Relaxed structures: YRhPt2

One point defect at a time was put into YRhPt2: Y vacancy; Pt vacancy; Y-on-Pt antisite. The perfect cell has 32 atoms. Its lattice was held, and the atoms relaxed.

YRhPt2 (P4/mmm), relaxed in r2SCAN:
{"group": "P4/mmm", "cell": {"a": 4.037, "c": 4.131}, "sites": [["Pt", "2e", 0, 0.5, 0.5], ["Rh", "1c", 0.5, 0.5, 0], ["Y", "1a", 0, 0, 0]]}

YRhPt2 (P4/mmm), relaxed in PBEsol:
{"group": "P4/mmm", "cell": {"a": 4.003, "c": 4.099}, "sites": [["Pt", "2e", 0, 0.5, 0.5], ["Rh", "1c", 0.5, 0.5, 0], ["Y", "1a", 0, 0, 0]]}

A neutral Y vacancy in YRhPt2 (P4/mmm), 32-atom cell, relaxed in r2SCAN:
{"group": "I4/mmm", "cell": {"a": 11.418, "c": 8.262}, "sites": [["Pt", "16k", 0.1255, 0.3745, 0.25], ["Pt", "16m", 0.12, 0.12, 0.237], ["Rh", "8i", 0, 0.2392, 0], ["Rh", "8j", 0, 0.2494, 0.5], ["Y", "2b", 0, 0, 0.5], ["Y", "4c", 0, 0.5, 0], ["Y", "8h", 0.2454, 0.2454, 0.5]]}

A neutral Y vacancy in YRhPt2 (P4/mmm), 32-atom cell, relaxed in PBEsol:
{"group": "I4/mmm", "cell": {"a": 11.322, "c": 8.197}, "sites": [["Pt", "16k", 0.1256, 0.3744, 0.25], ["Pt", "16m", 0.1204, 0.1204, 0.2379], ["Rh", "8i", 0, 0.24, 0], ["Rh", "8j", 0, 0.249, 0.5], ["Y", "2b", 0, 0, 0.5], ["Y", "4c", 0, 0.5, 0], ["Y", "8h", 0.2458, 0.2458, 0.5]]}

A neutral Pt vacancy in YRhPt2 (P4/mmm), 32-atom cell, relaxed in r2SCAN:
{"group": "Fmmm", "cell": {"a": 8.262, "b": 16.147, "c": 16.147}, "sites": [["Pt", "4a", 0, 0, 0], ["Pt", "8c", 0, 0.25, 0.25], ["Pt", "8h", 0, 0.2497, 0.5], ["Pt", "8i", 0, 0, 0.2485], ["Pt", "16m", 0, 0.1233, 0.1247], ["Pt", "16m", 0, 0.1266, 0.3757], ["Rh", "16k", 0.25, 0.1226, 0.25], ["Rh", "16o", 0.2474, 0.1281, 0.5], ["Y", "16j", 0.25, 0.25, 0.1268], ["Y", "16n", 0.24, 0, 0.3799]]}

A neutral Pt vacancy in YRhPt2 (P4/mmm), 32-atom cell, relaxed in PBEsol:
{"group": "Fmmm", "cell": {"a": 8.197, "b": 16.011, "c": 16.011}, "sites": [["Pt", "4a", 0, 0, 0], ["Pt", "8c", 0, 0.25, 0.25], ["Pt", "8h", 0, 0.2495, 0.5], ["Pt", "8i", 0, 0, 0.2485], ["Pt", "16m", 0, 0.1233, 0.1248], ["Pt", "16m", 0, 0.1269, 0.3755], ["Rh", "16k", 0.25, 0.1225, 0.25], ["Rh", "16o", 0.2483, 0.1283, 0.5], ["Y", "16j", 0.25, 0.25, 0.1269], ["Y", "16n", 0.2395, 0, 0.3802]]}

A neutral Y-on-Pt antisite in YRhPt2 (P4/mmm), 32-atom cell, relaxed in r2SCAN:
{"group": "Fmmm", "cell": {"a": 8.262, "b": 16.147, "c": 16.147}, "sites": [["Pt", "4a", 0, 0, 0], ["Pt", "8c", 0, 0.25, 0.25], ["Pt", "8h", 0, 0.2434, 0.5], ["Pt", "8i", 0, 0, 0.2556], ["Pt", "16m", 0, 0.1228, 0.3738], ["Pt", "16m", 0, 0.1282, 0.1247], ["Rh", "16k", 0.25, 0.1277, 0.25], ["Rh", "16o", 0.2441, 0.1223, 0], ["Y", "4b", 0, 0, 0.5], ["Y", "16j", 0.25, 0.25, 0.1241], ["Y", "16n", 0.2319, 0, 0.1327]]}

A neutral Y-on-Pt antisite in YRhPt2 (P4/mmm), 32-atom cell, relaxed in PBEsol:
{"group": "Fmmm", "cell": {"a": 8.197, "b": 16.011, "c": 16.011}, "sites": [["Pt", "4a", 0, 0, 0], ["Pt", "8c", 0, 0.25, 0.25], ["Pt", "8h", 0, 0.2442, 0.5], ["Pt", "8i", 0, 0, 0.2548], ["Pt", "16m", 0, 0.1234, 0.3736], ["Pt", "16m", 0, 0.1278, 0.1248], ["Rh", "16k", 0.25, 0.1274, 0.25], ["Rh", "16o", 0.2445, 0.123, 0], ["Y", "4b", 0, 0, 0.5], ["Y", "16j", 0.25, 0.25, 0.1243], ["Y", "16n", 0.2335, 0, 0.1323]]}
